Relaxed structures: C

In pure C, one C atom in 48 was replaced by B, O or P. All runs used one cell of 48 atoms, in which the atoms and the lattice relaxed.

B substituting for C in C (Fmmm), 1 in 48, relaxed in rVV10 (doubtful):
{"group": "Fmm2", "cell": {"a": 13.545, "b": 14.876, "c": 8.583}, "sites": [["B", "4a", 0, 0, 0.7522], ["C", "4a", 0, 0, 0.2537], ["C", "4a", 0, 0, 0.4189], ["C", "4a", 0, 0, 0.9254], ["C", "8b", 0.25, 0.25, 0.2479], ["C", "8b", 0.25, 0.25, 0.4147], ["C", "8c", 0, 0.0832, 0.0049], ["C", "8c", 0, 0.0836, 0.1704], ["C", "8c", 0, 0.0848, 0.5008], ["C", "8c", 0, 0.0868, 0.6653], ["C", "8c", 0, 0.1666, 0.9185], ["C", "8c", 0, 0.1667, 0.252], ["C", "8c", 0, 0.1675, 0.4175], ["C", "8c", 0, 0.1682, 0.7506], ["C", "8c", 0, 0.249, 0.1682], ["C", "8c", 0, 0.2493, 0.0013], ["C", "8d", 0.2499, 0, 0.4979], ["C", "8d", 0.25, 0, 0.1646], ["C", "16e", 0.2498, 0.0833, 0.4147], ["C", "16e", 0.2498, 0.0833, 0.2479], ["C", "16e", 0.2499, 0.1667, 0.4979], ["C", "16e", 0.2499, 0.1667, 0.1647]]}

B substituting for C in C (Fmmm), 1 in 48, relaxed in r2SCAN+rVV10:
{"group": "Fmm2", "cell": {"a": 13.424, "b": 14.787, "c": 8.531}, "sites": [["B", "4a", 0, 0, 0.7523], ["C", "4a", 0, 0, 0.2538], ["C", "4a", 0, 0, 0.4191], ["C", "4a", 0, 0, 0.9256], ["C", "8b", 0.25, 0.25, 0.2477], ["C", "8b", 0.25, 0.25, 0.4145], ["C", "8c", 0, 0.0832, 0.0051], ["C", "8c", 0, 0.0836, 0.1706], ["C", "8c", 0, 0.0848, 0.5009], ["C", "8c", 0, 0.0868, 0.6653], ["C", "8c", 0, 0.1666, 0.9187], ["C", "8c", 0, 0.1667, 0.2522], ["C", "8c", 0, 0.1675, 0.4176], ["C", "8c", 0, 0.1682, 0.7508], ["C", "8c", 0, 0.249, 0.1684], ["C", "8c", 0, 0.2493, 0.0015], ["C", "8d", 0.2499, 0, 0.4977], ["C", "8d", 0.25, 0, 0.6645], ["C", "16e", 0.2498, 0.0833, 0.4145], ["C", "16e", 0.2499, 0.0833, 0.2478], ["C", "16e", 0.2499, 0.1667, 0.4977], ["C", "16e", 0.25, 0.1667, 0.1646]]}

O substituting for C in C (Fmmm), 1 in 48, spin-polarized, relaxed in rVV10:
{"group": "Fmm2", "cell": {"a": 13.461, "b": 14.837, "c": 8.551}, "sites": [["C", "4a", 0, 0, 0.2527], ["C", "4a", 0, 0, 0.4179], ["C", "4a", 0, 0, 0.9264], ["C", "8b", 0.25, 0.25, 0.2478], ["C", "8b", 0.25, 0.25, 0.4143], ["C", "8c", 0, 0.0829, 0.5024], ["C", "8c", 0, 0.0832, 0.1689], ["C", "8c", 0, 0.0835, 0.0018], ["C", "8c", 0, 0.0871, 0.6651], ["C", "8c", 0, 0.1665, 0.7529], ["C", "8c", 0, 0.1667, 0.2523], ["C", "8c", 0, 0.1667, 0.419], ["C", "8c", 0, 0.1672, 0.9194], ["C", "8c", 0, 0.2498, 0.002], ["C", "8c", 0, 0.25, 0.169], ["C", "8d", 0.2496, 0, 0.6643], ["C", "8d", 0.2499, 0, 0.4978], ["C", "16e", 0.2497, 0.0833, 0.7479], ["C", "16e", 0.2499, 0.1667, 0.6642], ["C", "16e", 0.25, "1/12", 0.9142], ["C", "16e", 0.25, 0.1667, 0.4978], ["O", "4a", 0, 0, 0.7525]]}

O substituting for C in C (Fmmm), 1 in 48, spin-polarized, relaxed in r2SCAN+rVV10:
{"group": "Fmm2", "cell": {"a": 13.313, "b": 14.743, "c": 8.497}, "sites": [["C", "4a", 0, 0, 0.2499], ["C", "4a", 0, 0, 0.4152], ["C", "4a", 0, 0, 0.923], ["C", "8b", 0.25, 0.25, 0.2505], ["C", "8b", 0.25, 0.25, 0.4169], ["C", "8c", 0, 0.0828, 0.5], ["C", "8c", 0, 0.0832, 0.1661], ["C", "8c", 0, 0.0834, 0.9989], ["C", "8c", 0, 0.0867, 0.6628], ["C", "8c", 0, 0.1664, 0.7504], ["C", "8c", 0, 0.1666, 0.2497], ["C", "8c", 0, 0.1667, 0.4165], ["C", "8c", 0, 0.1672, 0.9168], ["C", "8c", 0, 0.2499, 0.9995], ["C", "8c", 0, 0.2499, 0.6664], ["C", "8d", 0.2495, 0, 0.6668], ["C", "8d", 0.2499, 0, 0.5004], ["C", "16e", 0.2497, 0.0834, 0.7505], ["C", "16e", 0.2499, 0.1667, 0.6669], ["C", "16e", 0.2499, 0.1667, 0.5005], ["C", "16e", 0.25, 0.0833, 0.4168], ["O", "4a", 0, 0, 0.7499]]}

P substituting for C in C (Fmmm), 1 in 48, spin-polarized, relaxed in rVV10 (doubtful: the cells may differ in a second way, such as a distortion that only some of them made, so their differences needn't come from the stated change):
48
Lattice="-0.0039 4.3002 -6.914 0.0036 4.312 6.921 7.4573 4.3058 0.0073" pbc="T T T"
C 4.989 5.387 -3.591
C 4.977 6.822 -3.566
C 3.74 7.549 -3.587
C 3.766 4.673 -3.512
C 2.511 6.847 -3.507
C 7.435 6.764 -3.502
C 6.203 7.529 -3.508
C 6.157 8.979 -3.506
C 1.232 3.079 -3.393
C 2.601 5.449 -3.395
C 7.321 9.755 -3.388
P 1.233 4.66 -2.725
C 0.009 1.088 0.03
C 1.252 1.805 0.049
C 3.738 3.241 0.036
C 4.981 3.959 0.019
C 4.981 5.394 0.022
C 3.737 6.112 0.039
C 6.223 6.111 0.027
C 3.737 7.548 0.027
C 6.222 7.547 0.043
C 0.008 8.266 0.034
C 2.494 8.266 0.035
C 4.98 8.265 0.023
C 2.495 9.7 0.037
C 4.98 9.7 0.025
C 3.738 10.418 0.027
C 6.223 10.418 0.045
C 6.223 11.854 0.032
C 1.252 3.239 0.084
C 0.007 3.958 0.078
C 2.496 3.958 0.076
C 0.007 5.395 0.081
C 2.496 5.395 0.08
C 1.251 6.114 0.083
C 1.251 7.548 0.052
C 3.722 4.665 3.309
C 2.485 5.354 3.336
C 4.937 5.392 3.328
C 6.186 7.555 3.332
C 6.208 8.971 3.313
C 7.445 9.66 3.341
C 1.236 3.231 3.41
C 1.236 4.647 3.359
C 2.491 6.77 3.414
C 4.949 6.827 3.352
C 7.415 6.853 3.415
C 3.723 7.535 3.409

P substituting for C in C (Fmmm), 1 in 48, spin-polarized, relaxed in r2SCAN+rVV10 (doubtful: the cells may differ in a second way, such as a distortion that only some of them made, so their differences needn't come from the stated change):
48
Lattice="-0.0018 4.274 -6.8368 0.0016 4.2868 6.8443 7.4129 4.2802 0.0053" pbc="T T T"
C 3.747 4.643 -3.471
C 4.962 5.353 -3.549
C 7.392 6.722 -3.463
C 2.499 6.806 -3.466
C 4.95 6.779 -3.525
C 3.721 7.503 -3.546
C 6.168 7.483 -3.467
C 6.122 8.924 -3.466
C 1.227 3.058 -3.355
C 2.589 5.416 -3.357
C 7.279 9.696 -3.351
P 1.228 4.63 -2.709
C 0.007 1.083 0.03
C 1.243 1.796 0.047
C 3.715 3.223 0.034
C 4.95 3.936 0.019
C 4.95 5.363 0.021
C 3.714 6.077 0.037
C 6.184 6.076 0.026
C 3.714 7.504 0.027
C 6.184 7.503 0.04
C 0.007 8.218 0.035
C 2.478 8.218 0.035
C 4.948 8.217 0.023
C 2.478 9.643 0.037
C 4.949 9.644 0.025
C 3.714 10.357 0.028
C 6.184 10.357 0.042
C 6.184 11.784 0.032
C 1.243 3.221 0.079
C 0.006 3.936 0.073
C 2.479 3.936 0.072
C 0.006 5.364 0.077
C 2.48 5.364 0.076
C 1.243 6.078 0.079
C 1.243 7.505 0.051
C 1.229 4.619 3.321
C 3.7 4.637 3.272
C 2.471 5.321 3.298
C 4.908 5.359 3.292
C 4.92 6.786 3.316
C 6.149 7.509 3.296
C 6.171 8.917 3.276
C 7.401 9.601 3.302
C 1.229 3.211 3.373
C 2.477 6.728 3.376
C 7.371 6.812 3.376
C 3.701 7.489 3.373
